Orthorhombic LiGaS2 from first principles

This crystal was modelled from LiAlS2 (Pmmm; itself made from PtS by substitution) by replacing Al by Ga.

We optimised the atoms and lattice with plane-wave PBEsol in VASP, keeping the symmetry. For comparison we relaxed it with the machine-learned potential PET-OMAD-S.

Computing times, on virtual CPUs of a shared server
Method | k-points | One run
PBEsol (VASP) | 10×11×6 | 2 min on 1 CPU
PET-OMAD-S | n/a | under 1 s on 1 CPU
One run is the wall time to compute the 4-atom cell from scratch, at fixed geometry with those k-points, plus any analysis of its bands, orbitals and charges, which differs between methods.

A machine-learned potential finds that this structure, once disturbed, distorts and gains at least 276 meV per atom. The formation energy's elemental references include the S8 molecule.

Property | PBEsol | PET-OMAD-S
Formation energy (eV/atom) | −0.626 | −0.629
Volume per atom (Å³) | 21.52 | 21.29
Highest TO phonon at Γ (cm⁻¹) | 355 | 344

It has no band gap in PBEsol.

A sample of this composition has been made, with a cell that fits Pna21 (quoted by Vu et al., 2020).

At 0 K, PBEsol finds it unstable, with imaginary vibration at the zone centre (down to 160i cm⁻¹).

The crystal is orthorhombic (Pmmm). Its primitive cell in extended XYZ format, in Å:
4
Lattice="3.8373 0 0 0 3.3859 0 0 0 6.6254" pbc="T T T"
Li 1.919 0 3.313
Ga 0 1.693 0
S 0 0 5.017
S 0 0 1.608

Li has 4 S at 2.57 Å; Ga has 4 S at 2.33 Å.